Relaxed structures: Mg3Cd2HgTe6

In Mg3Cd2HgTe6, one Hg atom in 4 was replaced by Li or Bi. All runs used one cell of 48 atoms, in which the atoms and the lattice relaxed.

Mg3Cd2HgTe6 (P3m1), relaxed in r2SCAN:
{"group": "P3m1", "cell": {"a": 4.613, "c": 22.505}, "sites": [["Cd", "1a", 0, 0, 0.0013], ["Cd", "1a", 0, 0, 0.4989], ["Hg", "1b", "1/3", "2/3", 0.832], ["Mg", "1b", "1/3", "2/3", 0.3333], ["Mg", "1c", "2/3", "1/3", 0.1688], ["Mg", "1c", "2/3", "1/3", 0.6669], ["Te", "1a", 0, 0, 0.3727], ["Te", "1a", 0, 0, 0.8754], ["Te", "1b", "1/3", "2/3", 0.2087], ["Te", "1b", "1/3", "2/3", 0.7053], ["Te", "1c", "2/3", "1/3", 0.0444], ["Te", "1c", "2/3", "1/3", 0.5423]]}

Mg3Cd2HgTe6 (P3m1), relaxed in PBEsol:
{"group": "P3m1", "cell": {"a": 4.581, "c": 22.329}, "sites": [["Cd", "1b", "1/3", "2/3", 0.5007], ["Cd", "1b", "1/3", "2/3", 0.9991], ["Hg", "1c", "2/3", "1/3", 0.1675], ["Mg", "1a", 0, 0, 0.333], ["Mg", "1a", 0, 0, 0.8318], ["Mg", "1c", "2/3", "1/3", 0.6664], ["Te", "1a", 0, 0, 0.458], ["Te", "1a", 0, 0, 0.9567], ["Te", "1b", "1/3", "2/3", 0.1247], ["Te", "1b", "1/3", "2/3", 0.6266], ["Te", "1c", "2/3", "1/3", 0.2939], ["Te", "1c", "2/3", "1/3", 0.7915]]}

Mg3Cd2HgTe6 (P3m1), relaxed in r2SCAN+D4:
{"group": "P3m1", "cell": {"a": 4.594, "c": 22.413}, "sites": [["Cd", "1a", 0, 0, 0.0013], ["Cd", "1a", 0, 0, 0.4989], ["Hg", "1b", "1/3", "2/3", 0.8319], ["Mg", "1b", "1/3", "2/3", 0.3333], ["Mg", "1c", "2/3", "1/3", 0.1688], ["Mg", "1c", "2/3", "1/3", 0.667], ["Te", "1a", 0, 0, 0.3726], ["Te", "1a", 0, 0, 0.8754], ["Te", "1b", "1/3", "2/3", 0.2086], ["Te", "1b", "1/3", "2/3", 0.7052], ["Te", "1c", "2/3", "1/3", 0.0444], ["Te", "1c", "2/3", "1/3", 0.5424]]}

Li substituting for Hg in Mg3Cd2HgTe6 (P3m1), 1 in 4, spin-polarized, relaxed in r2SCAN:
{"group": "P3m1", "cell": {"a": 9.176, "c": 22.576}, "sites": [["Cd", "1b", "1/3", "2/3", 0.0007], ["Cd", "1b", "1/3", "2/3", 0.5018], ["Cd", "3d", 0.3328, 0.1664, 0.5008], ["Cd", "3d", 0.3349, 0.1675, 0.0007], ["Hg", "3d", 0.5061, 0.0122, 0.1667], ["Li", "1a", 0, 0, 0.1741], ["Mg", "1a", 0, 0, 0.6666], ["Mg", "1c", "2/3", "1/3", 0.3324], ["Mg", "1c", "2/3", "1/3", 0.8312], ["Mg", "3d", 0.1641, 0.3281, 0.3327], ["Mg", "3d", 0.1667, 0.3334, 0.8315], ["Mg", "3d", 0.5002, 0.0004, 0.6667], ["Te", "1a", 0, 0, 0.2929], ["Te", "1a", 0, 0, 0.7911], ["Te", "1b", "1/3", "2/3", 0.1258], ["Te", "1b", "1/3", "2/3", 0.6274], ["Te", "1c", "2/3", "1/3", 0.4568], ["Te", "1c", "2/3", "1/3", 0.9553], ["Te", "3d", 0, 0.5, 0.7911], ["Te", "3d", 0.0008, 0.5004, 0.2931], ["Te", "3d", 0.1666, 0.3333, 0.9558], ["Te", "3d", 0.1672, 0.3345, 0.4571], ["Te", "3d", 0.3202, 0.1601, 0.125], ["Te", "3d", 0.3333, 0.1667, 0.6267]]}

Li substituting for Hg in Mg3Cd2HgTe6 (P3m1), 1 in 4, spin-polarized, relaxed in PBEsol:
{"group": "P3m1", "cell": {"a": 9.115, "c": 22.375}, "sites": [["Cd", "1b", "1/3", "2/3", 0.0011], ["Cd", "1b", "1/3", "2/3", 0.5013], ["Cd", "3d", 0.3329, 0.1665, 0.5002], ["Cd", "3d", 0.3349, 0.1675, 0.0014], ["Hg", "3d", 0.5056, 0.0112, 0.1657], ["Li", "1a", 0, 0, 0.1731], ["Mg", "1a", 0, 0, 0.6664], ["Mg", "1c", "2/3", "1/3", 0.3319], ["Mg", "1c", "2/3", "1/3", 0.832], ["Mg", "3d", 0.1642, 0.3283, 0.3324], ["Mg", "3d", 0.1667, 0.3334, 0.8324], ["Mg", "3d", 0.5002, 0.0004, 0.6665], ["Te", "1a", 0, 0, 0.2919], ["Te", "1a", 0, 0, 0.7914], ["Te", "1b", "1/3", "2/3", 0.1261], ["Te", "1b", "1/3", "2/3", 0.6268], ["Te", "1c", "2/3", "1/3", 0.457], ["Te", "1c", "2/3", "1/3", 0.9567], ["Te", "3d", 0.0001, 0.5, 0.7914], ["Te", "3d", 0.0011, 0.5005, 0.2922], ["Te", "3d", 0.1666, 0.3332, 0.9572], ["Te", "3d", 0.1673, 0.3345, 0.4575], ["Te", "3d", 0.3197, 0.1598, 0.1255], ["Te", "3d", 0.3333, 0.1667, 0.6259]]}

Li substituting for Hg in Mg3Cd2HgTe6 (P3m1), 1 in 4, spin-polarized, relaxed in r2SCAN+D4:
{"group": "P3m1", "cell": {"a": 9.136, "c": 22.484}, "sites": [["Cd", "1b", "1/3", "2/3", 0.0008], ["Cd", "1b", "1/3", "2/3", 0.5018], ["Cd", "3d", 0.3327, 0.1664, 0.5008], ["Cd", "3d", 0.3347, 0.1674, 0.0009], ["Hg", "3d", 0.5063, 0.0125, 0.1666], ["Li", "1a", 0, 0, 0.1742], ["Mg", "1a", 0, 0, 0.6667], ["Mg", "1c", "2/3", "1/3", 0.3324], ["Mg", "1c", "2/3", "1/3", 0.8313], ["Mg", "3d", 0.1641, 0.3281, 0.3325], ["Mg", "3d", 0.1667, 0.3334, 0.8316], ["Mg", "3d", 0.5002, 0.0004, 0.6667], ["Te", "1a", 0, 0, 0.2926], ["Te", "1a", 0, 0, 0.7912], ["Te", "1b", "1/3", "2/3", 0.1259], ["Te", "1b", "1/3", "2/3", 0.6275], ["Te", "1c", "2/3", "1/3", 0.4567], ["Te", "1c", "2/3", "1/3", 0.9555], ["Te", "3d", 0.0008, 0.5004, 0.293], ["Te", "3d", 0.1666, 0.3333, 0.9558], ["Te", "3d", 0.1672, 0.3345, 0.4569], ["Te", "3d", 0.319, 0.1595, 0.1251], ["Te", "3d", 0.3333, 0.1666, 0.6267], ["Te", "3d", 0.5, 0, 0.7911]]}

Bi substituting for Hg in Mg3Cd2HgTe6 (P3m1), 1 in 4, relaxed in r2SCAN:
{"group": "P3m1", "cell": {"a": 9.263, "c": 22.672}, "sites": [["Bi", "1a", 0, 0, 0.1543], ["Cd", "1b", "1/3", "2/3", 0.5042], ["Cd", "1b", "1/3", "2/3", 0.9981], ["Cd", "3d", 0.3334, 0.1667, 0.5022], ["Cd", "3d", 0.3363, 0.1682, 0.9935], ["Hg", "3d", 0.0078, 0.5039, 0.1728], ["Mg", "1a", 0, 0, 0.6669], ["Mg", "1c", "2/3", "1/3", 0.3349], ["Mg", "1c", "2/3", "1/3", 0.8269], ["Mg", "3d", 0.1656, 0.3312, 0.3375], ["Mg", "3d", 0.1668, 0.3336, 0.8302], ["Mg", "3d", 0.5001, 0.0002, 0.6666], ["Te", "1a", 0, 0, 0.3027], ["Te", "1a", 0, 0, 0.7912], ["Te", "1b", "1/3", "2/3", 0.1242], ["Te", "1b", "1/3", "2/3", 0.6292], ["Te", "1c", "2/3", "1/3", 0.4588], ["Te", "1c", "2/3", "1/3", 0.9498], ["Te", "3d", 0.0013, 0.5006, 0.7904], ["Te", "3d", 0.0014, 0.5007, 0.2975], ["Te", "3d", 0.1673, 0.3346, 0.9544], ["Te", "3d", 0.1676, 0.3352, 0.4608], ["Te", "3d", 0.3334, 0.1667, 0.628], ["Te", "3d", 0.3588, 0.1794, 0.1192]]}

Bi substituting for Hg in Mg3Cd2HgTe6 (P3m1), 1 in 4, relaxed in PBEsol:
{"group": "P3m1", "cell": {"a": 9.199, "c": 22.499}, "sites": [["Bi", "1a", 0, 0, 0.1678], ["Cd", "1b", "1/3", "2/3", 0.5048], ["Cd", "1b", "1/3", "2/3", 0.9975], ["Cd", "3d", 0.3336, 0.1668, 0.9938], ["Cd", "3d", 0.3339, 0.1669, 0.5014], ["Hg", "3d", 0.0065, 0.5032, 0.1693], ["Mg", "1a", 0, 0, 0.666], ["Mg", "1c", "2/3", "1/3", 0.3343], ["Mg", "1c", "2/3", "1/3", 0.8291], ["Mg", "3d", 0.1667, 0.3335, 0.83], ["Mg", "3d", 0.1697, 0.3394, 0.3376], ["Mg", "3d", 0.5006, 0.0012, 0.6664], ["Te", "1a", 0, 0, 0.3072], ["Te", "1a", 0, 0, 0.7907], ["Te", "1b", "1/3", "2/3", 0.1229], ["Te", "1b", "1/3", "2/3", 0.6293], ["Te", "1c", "2/3", "1/3", 0.4585], ["Te", "1c", "2/3", "1/3", 0.953], ["Te", "3d", 0.0001, 0.5001, 0.7906], ["Te", "3d", 0.0004, 0.5002, 0.2949], ["Te", "3d", 0.1674, 0.3349, 0.9546], ["Te", "3d", 0.1679, 0.3359, 0.4611], ["Te", "3d", 0.3335, 0.1667, 0.6268], ["Te", "3d", 0.3489, 0.1744, 0.1198]]}

Bi substituting for Hg in Mg3Cd2HgTe6 (P3m1), 1 in 4, relaxed in r2SCAN+D4:
{"group": "P3m1", "cell": {"a": 9.226, "c": 22.574}, "sites": [["Bi", "1a", 0, 0, 0.1533], ["Cd", "1b", "1/3", "2/3", 0.5041], ["Cd", "1b", "1/3", "2/3", 0.9982], ["Cd", "3d", 0.3334, 0.1667, 0.5023], ["Cd", "3d", 0.3367, 0.1684, 0.9935], ["Hg", "3d", 0.008, 0.504, 0.1731], ["Mg", "1a", 0, 0, 0.667], ["Mg", "1c", "2/3", "1/3", 0.3349], ["Mg", "1c", "2/3", "1/3", 0.8265], ["Mg", "3d", 0.1655, 0.331, 0.3374], ["Mg", "3d", 0.1668, 0.3336, 0.8303], ["Mg", "3d", 0.5, 0.0001, 0.6665], ["Te", "1a", 0, 0, 0.302], ["Te", "1a", 0, 0, 0.7914], ["Te", "1b", "1/3", "2/3", 0.1243], ["Te", "1b", "1/3", "2/3", 0.6292], ["Te", "1c", "2/3", "1/3", 0.4588], ["Te", "1c", "2/3", "1/3", 0.9493], ["Te", "3d", 0.0014, 0.5007, 0.2978], ["Te", "3d", 0.0016, 0.5008, 0.7904], ["Te", "3d", 0.1673, 0.3345, 0.9545], ["Te", "3d", 0.1675, 0.335, 0.4607], ["Te", "3d", 0.3333, 0.1667, 0.6281], ["Te", "3d", 0.3603, 0.1802, 0.1191]]}
